Crystal record: In4Ga4P3As5 (P3m1)

The starting structure is that of GaAs (P6_3mc), with 1/2 of the Ga replaced by In and 3/8 of the As replaced by P in one ordered arrangement.

Method
The geometry is from PBE (VASP, 520 eV cutoff) under symmetry constraints. Values from the machine-learned potential MACE-MPA-0 follow a separate relaxation.

Computing times, on virtual CPUs of a shared server
Method | k-points | One run
PBE (VASP) | 9×9×1 | not given
SCAN (GPAW) | 9×9×1 | 8.1 min on 2 CPUs
MACE-MPA-0 | n/a | under 1 s on 1 CPU
One run is the wall time to compute the 16-atom cell from scratch, at fixed geometry with those k-points, plus any analysis of its bands, orbitals and charges, which differs between methods.

The formation energy's elemental references include orthorhombic P.

Structure
Trigonal, P3m1 (No. 156), with a = 4.145 Å, c = 27.436 Å
P 1b (1/3, 2/3, 0.2315), 1a (0, 0, 0.3455), 1b (1/3, 2/3, 0.4592)
Ga 1a (0, 0, 0.2578), 1b (1/3, 2/3, 0.3718), 1b (1/3, 2/3, 0.6190), 1b (1/3, 2/3, 0.8743)
As 1a (0, 0, 0.0995), 1a (0, 0, 0.5898), 1b (1/3, 2/3, 0.7098), 1a (0, 0, 0.8450), 1b (1/3, 2/3, 0.9652)
In 1b (1/3, 2/3, 0.1374), 1a (0, 0, 0.4920), 1a (0, 0, 0.7474), 1a (0, 0, 0.0028)

Properties
Property | Method and value
Formation energy (eV/atom) | PBE gives −0.256, MACE-MPA-0 gives −0.273
Volume per atom (Å³) | PBE gives 25.52, MACE-MPA-0 gives 25.67
Bulk modulus (GPa) | MACE-MPA-0 gives 59

It has no band gap in PBE.

Stability
At 0 K, MACE-MPA-0 finds no imaginary vibration in a supercell of 64 atoms.